Relaxed structures: YZnRhGe2

One point defect at a time was put into YZnRhGe2: Zn vacancy; Y vacancy; Rh vacancy. The perfect cell has 25 atoms. Its lattice was held, and the atoms relaxed.

YZnRhGe2 (I-4m2), relaxed in PBEsol:
{"group": "I-4m2", "cell": {"a": 3.986, "c": 10.788}, "sites": [["Ge", "4e", 0, 0, 0.3868], ["Rh", "2c", 0, 0.5, 0.25], ["Y", "2a", 0, 0, 0], ["Zn", "2d", 0, 0.5, 0.75]]}

YZnRhGe2 (I-4m2), relaxed in r2SCAN+D3(BJ)-ATM:
{"group": "I-4m2", "cell": {"a": 4.008, "c": 10.788}, "sites": [["Ge", "4e", 0, 0, 0.3865], ["Rh", "2c", 0, 0.5, 0.25], ["Y", "2a", 0, 0, 0], ["Zn", "2d", 0, 0.5, 0.75]]}

A neutral Zn vacancy in YZnRhGe2 (I-4m2), 25-atom cell, relaxed in r2SCAN:
{"group": "I-4", "cell": {"a": 8.998, "c": 10.812}, "sites": [["Ge", "4f", 0, 0.5, 0.6349], ["Ge", "8g", 0.0844, 0.1711, 0.1146], ["Ge", "8g", 0.0986, 0.1966, 0.3533], ["Rh", "2b", 0, 0, 0.5], ["Rh", "8g", 0.1078, 0.6902, 0.0019], ["Y", "2c", 0, 0.5, 0.25], ["Y", "8g", 0.1018, 0.2026, 0.7526], ["Zn", "8g", 0.1049, 0.7041, 0.4936]]}

A neutral Zn vacancy in YZnRhGe2 (I-4m2), 25-atom cell, relaxed in PBEsol:
{"group": "I-4", "cell": {"a": 8.913, "c": 10.788}, "sites": [["Ge", "4f", 0, 0.5, 0.6351], ["Ge", "8g", 0.0812, 0.1646, 0.1118], ["Ge", "8g", 0.0983, 0.1951, 0.3513], ["Rh", "2b", 0, 0, 0.5], ["Rh", "8g", 0.109, 0.689, 0.0027], ["Y", "2c", 0, 0.5, 0.25], ["Y", "8g", 0.1031, 0.2047, 0.7512], ["Zn", "8g", 0.1059, 0.7036, 0.4925]]}

A neutral Zn vacancy in YZnRhGe2 (I-4m2), 25-atom cell, relaxed in r2SCAN+D3(BJ)-ATM:
{"group": "I-4", "cell": {"a": 8.962, "c": 10.788}, "sites": [["Ge", "4f", 0, 0.5, 0.6352], ["Ge", "8g", 0.0843, 0.1703, 0.1148], ["Ge", "8g", 0.0986, 0.1965, 0.3529], ["Rh", "2b", 0, 0, 0.5], ["Rh", "8g", 0.1075, 0.69, 0.002], ["Y", "2c", 0, 0.5, 0.25], ["Y", "8g", 0.1021, 0.2028, 0.7523], ["Zn", "8g", 0.1052, 0.7039, 0.4935]]}

A neutral Y vacancy in YZnRhGe2 (I-4m2), 25-atom cell, relaxed in r2SCAN:
{"group": "I-4", "cell": {"a": 8.998, "c": 10.812}, "sites": [["Ge", "4e", 0, 0, 0.3863], ["Ge", "8g", 0.0956, 0.7044, 0.8869], ["Ge", "8g", 0.1028, 0.7026, 0.1151], ["Rh", "2c", 0, 0.5, 0.25], ["Rh", "8g", 0.1018, 0.2057, 0.746], ["Y", "8g", 0.1017, 0.6992, 0.5006], ["Zn", "2d", 0, 0.5, 0.75], ["Zn", "8g", 0.0977, 0.1985, 0.2486]]}

A neutral Y vacancy in YZnRhGe2 (I-4m2), 25-atom cell, relaxed in PBEsol:
{"group": "I-4", "cell": {"a": 8.913, "c": 10.788}, "sites": [["Ge", "4e", 0, 0, 0.3866], ["Ge", "8g", 0.0939, 0.7063, 0.8883], ["Ge", "8g", 0.1017, 0.705, 0.1153], ["Rh", "2c", 0, 0.5, 0.25], ["Rh", "8g", 0.1018, 0.2073, 0.7445], ["Y", "8g", 0.1004, 0.6994, 0.4996], ["Zn", "2d", 0, 0.5, 0.75], ["Zn", "8g", 0.0992, 0.199, 0.2505]]}

A neutral Y vacancy in YZnRhGe2 (I-4m2), 25-atom cell, relaxed in r2SCAN+D3(BJ)-ATM:
{"group": "I-4", "cell": {"a": 8.962, "c": 10.788}, "sites": [["Ge", "4e", 0, 0, 0.3866], ["Ge", "8g", 0.0952, 0.705, 0.8874], ["Ge", "8g", 0.1025, 0.7033, 0.1149], ["Rh", "2c", 0, 0.5, 0.25], ["Rh", "8g", 0.1017, 0.2059, 0.7457], ["Y", "8g", 0.1015, 0.6991, 0.5003], ["Zn", "2d", 0, 0.5, 0.75], ["Zn", "8g", 0.098, 0.1986, 0.2489]]}

A neutral Rh vacancy in YZnRhGe2 (I-4m2), 25-atom cell, relaxed in r2SCAN:
{"group": "I-4", "cell": {"a": 8.998, "c": 10.812}, "sites": [["Ge", "4e", 0, 0, 0.1138], ["Ge", "8g", 0.0966, 0.6952, 0.6134], ["Ge", "8g", 0.099, 0.7026, 0.3845], ["Rh", "8g", 0.1029, 0.1987, 0.2488], ["Y", "2b", 0, 0, 0.5], ["Y", "8g", 0.101, 0.6995, 0.9997], ["Zn", "2c", 0, 0.5, 0.25], ["Zn", "8g", 0.0991, 0.2013, 0.7522]]}

A neutral Rh vacancy in YZnRhGe2 (I-4m2), 25-atom cell, relaxed in PBEsol:
{"group": "I-4", "cell": {"a": 8.913, "c": 10.788}, "sites": [["Ge", "4e", 0, 0, 0.1134], ["Ge", "8g", 0.0949, 0.6921, 0.6152], ["Ge", "8g", 0.0983, 0.7021, 0.3864], ["Rh", "8g", 0.1037, 0.199, 0.249], ["Y", "2b", 0, 0, 0.5], ["Y", "8g", 0.1018, 0.7006, 0.0005], ["Zn", "2c", 0, 0.5, 0.25], ["Zn", "8g", 0.1003, 0.1995, 0.7517]]}

A neutral Rh vacancy in YZnRhGe2 (I-4m2), 25-atom cell, relaxed in r2SCAN+D3(BJ)-ATM:
{"group": "I-4", "cell": {"a": 8.962, "c": 10.788}, "sites": [["Ge", "4e", 0, 0, 0.1136], ["Ge", "8g", 0.0962, 0.6944, 0.6137], ["Ge", "8g", 0.0988, 0.7025, 0.385], ["Rh", "8g", 0.1031, 0.1987, 0.2488], ["Y", "2b", 0, 0, 0.5], ["Y", "8g", 0.1011, 0.6997, 0.9998], ["Zn", "2c", 0, 0.5, 0.25], ["Zn", "8g", 0.0993, 0.2011, 0.7521]]}
